Magnetic moments of Ba2Ni3As2P2 (Ibam)

The starting structure is that of Ba2Cu3P4 (Ibam), with Cu replaced by Ni, and the P on one of its sites replaced by As.

Method
VASP relaxed the atoms and the lattice in PBE, with PBE PAW potentials (P, Ni_pv, As, Ba_sv_GW), a 520 eV cutoff, Gaussian smearing of 0.1 eV and 5×5×5 k-points along the computed cell's own vectors. The spins are collinear and spin–orbit coupling is left out, so no moment has an orbital part. An atom's moment is the part within a sphere round it, so the atoms' moments needn't add up to the cell's.

Computing times, on virtual CPUs of a shared server
Method | k-points | Work | Runs | Total CPU time
PBE (VASP) | 5×5×5 | 1 cell of 18 atoms, relaxed | 6 | 8.8 h
A total includes any relaxation, mostly from another method's geometry, and further runs for band edges, spin states, other properties or references, whose cells and meshes can differ.

A machine-learned potential finds that the relaxed structure, once disturbed, distorts and gains about 7 meV per atom or more. The PBE formation energy is against the pure elements, each relaxed by the same method, and has no fitted corrections. In a test on known compounds, such values lay typically 0.05 eV per atom from measured enthalpies, and over 0.18 in one case of ten. It doesn't show whether the crystal is stable against other compounds.

Structure
The crystal is orthorhombic (Ibam). Its 18-atom cell in fractional coordinates:
a, b, c = 8.431, 8.431, 8.431 Å; α, β, γ = 109.86°, 85.17°, 138.11°
P 0.8848 0.3884 0.2732
P 0.1152 0.6116 0.7268
P 0.6152 0.8884 0.5035
P 0.3848 0.1116 0.4965
Ni 0.25 0.75 0.5
Ni 0.75 0.25 0.5
Ni 0.9617 0.25 0.7117
Ni 0.5383 0.25 0.2883
Ni 0.4617 0.75 0.7117
Ni 0.0383 0.75 0.2883
As 0.6662 0.6202 0.2864
As 0.3338 0.3798 0.7136
As 0.1662 0.8798 0.046
As 0.8338 0.1202 0.954
Ba 0.1076 0.2092 0.3168
Ba 0.8924 0.7908 0.6832
Ba 0.3924 0.7092 0.1016
Ba 0.6076 0.2908 0.8984

Spin moments in μB, in the same order of atoms:
PBE: 0.00 0.00 0.00 0.00 0.00 0.00 0.00 0.00 0.00 0.00 0.00 0.00 0.00 0.00 0.00 0.00 0.00 0.00

Results
Net spin moment of the 18-atom cell: PBE gives 0.00 μB
Formation energy: PBE gives −0.734 eV/atom
Volume: PBE gives 20.14 Å³ per atom

In PBE the state given has no atom with a moment of 0.1 μB or more, and no gap or one of under 0.1 eV. Its spins started with sizes of 1.5 μB on Ni. The crystal was first relaxed from a start with parallel spins, and two other patterns of signs were then tried at that geometry. Both ended with much the same moments as the first. An order that wasn't tried may lie lower. The relaxation kept the symmetry of the atoms and their starting spins. Any distortions of under 0.02 Å were then averaged out.